Computed properties of NbCoSi2 (P4/nmm)

NbCoSi2 was derived from NbNiSi2 (P4/nmm) by replacing Ni by Co.

Method
We optimised the atoms and lattice with plane-wave r2SCAN in our DFT code, keeping the symmetry. We then ran PBEsol+SOC (VASP) on the result. For comparison we relaxed it with the hybrid HSE06 (our DFT code) and PBEsol (our DFT code).

Computing times, on virtual CPUs of a shared AMD EPYC server
Method | k-points | One run
r2SCAN (our DFT code) | 12×12×5 | 70 s on 1 CPU
PBEsol (our DFT code) | 12×12×5 | 40 s on 1 CPU
PBEsol+SOC (VASP) | 12×12×5 | not given
r2SCAN (our DFT code, second run) | 12×12×5 | 45 s on 1 CPU
HSE06 (our DFT code) | 10×10×4 | 96 s on 6 CPUs
HSE12s (our DFT code) | 10×10×4 | 73 s on 6 CPUs
PBEsol+DMFT (w2dynamics) | 10×10×4 | not given
One run is the wall time to compute the 8-atom cell from scratch, at fixed geometry with those k-points, plus any analysis of its bands, orbitals and charges, which differs between methods. DMFT's k-points and times are for primitive cells, which can have fewer atoms, and one run covers its bands and all the iterations of its loop.

The properties listed below are for a state with no moment on Co. HSE06 tends to make a metal's bands too wide and its moments too large, so a GGA is often nearer to measurement. The density of states is a broadened average over interpolated bands, and can be 20% or more from the value at the Fermi level itself.

Properties
Property | r2SCAN | HSE06 | PBEsol | PBEsol+SOC
Formation energy (eV/atom) | −0.503 | −0.472 | −0.631 | n/a
Volume per atom (Å³) | 13.62 | 13.45 | 13.43 | n/a
Bulk modulus (GPa) | n/a | 196 | 190 | n/a
Density of states at E_F (states/eV per atom) | 0.45 | 0.29 | 0.52 | 0.53
Shear modulus (GPa) | n/a | 141 | 125 | n/a
Debye temperature from elasticity (K) | n/a | 649 | 613 | n/a
Highest phonon at Γ (cm⁻¹) | 429 | 436 | 427 | n/a

It has no band gap in r2SCAN, and the states at the Fermi level are mainly Nb d and Co d. It has none in HSE06 or HSE12s either. Dynamical mean-field theory (PBEsol+DMFT in w2dynamics; U = 7.3 eV and J = 0.88 eV on Co d; U = 3 eV and J = 0.48 eV on Nb d) describes the paramagnet at 600 K. Such results depend on U and J. The paramagnet is a Fermi liquid. It has a mass enhancement of 1.2 and no large unscreened d moment.

Stability
At 0 K, r2SCAN finds no imaginary vibration at the zone centre.

Structure
The crystal is tetragonal (P4/nmm). Its primitive cell in POSCAR format:
NbCoSi2
1.0
3.581 0 0
0 3.581 0
0 0 8.4997
Si Co Nb
4 2 2
Direct
0 0 0.5
0.5 0.5 0.5
0.5 0 0.8401
0 0.5 0.1599
0 0 0
0.5 0.5 0
0.5 0 0.2648
0 0.5 0.7352